Crystal record: Sn4CdS3Te2 (R3m)

This crystal was derived from Sn4GeS3Te2 (R3m; itself made from Sn4GeSeTe4 by substitution) by replacing Ge by Cd.

The geometry is from PBE (420 eV cutoff) under symmetry constraints. Values from the machine-learned potential PET-OMat-S follow a separate relaxation.

Computing times, on virtual CPUs of a shared Intel Xeon (Granite Rapids) server
Method | k-points | One run
PBE | 6×6×6 | 2.4 min on 1 CPU
PET-OMat-S | n/a | under 1 s on 1 CPU
One run is the wall time to compute the 10-atom cell from scratch, at fixed geometry with those k-points, plus any analysis of its bands, orbitals and charges, which differs between methods.

A machine-learned potential finds that this structure, once disturbed, distorts and gains at least 14 meV per atom. Spin-orbit coupling is left out of the properties listed below, though the crystal holds Te. The formation energy's elemental references include the S8 molecule. In PBE, the conduction edge lies off the points of symmetry and was only roughly located, which at times puts the electron mass 10% or more off. In PBE, the valence edge lies off the points of symmetry and was only roughly located, which at times puts the hole mass 10% or more off.

Trigonal, R3m (No. 160, hexagonal axes), with a = 4.250 Å, c = 52.129 Å
S 3a (0, 0, 0.3099), 3a (0, 0, 0.0954), 3a (0, 0, 0.6991)
Cd 3a (0, 0, 0.0002)
Sn 3a (0, 0, 0.6091), 3a (0, 0, 0.1994), 3a (0, 0, 0.7897), 3a (0, 0, 0.3939)
Te 3a (0, 0, 0.9064), 3a (0, 0, 0.4970)

Cd has 6 S at 2.75 to 2.97 Å.

At 0 K, PET-OMat-S finds a vibration that is very soft or unstable.

Property | Method and value
Band gap (eV) | PBE gives 0.33
Formation energy (eV/atom) | PBE gives −0.351, PET-OMat-S gives −0.353
Volume per atom (Å³) | PBE gives 27.18, PET-OMat-S gives 27.28
Harmonic-mean electron mass (m_e) | PBE gives 0.211
Harmonic-mean hole mass (m_e) | PBE gives 0.34

In PBE the gap is indirect.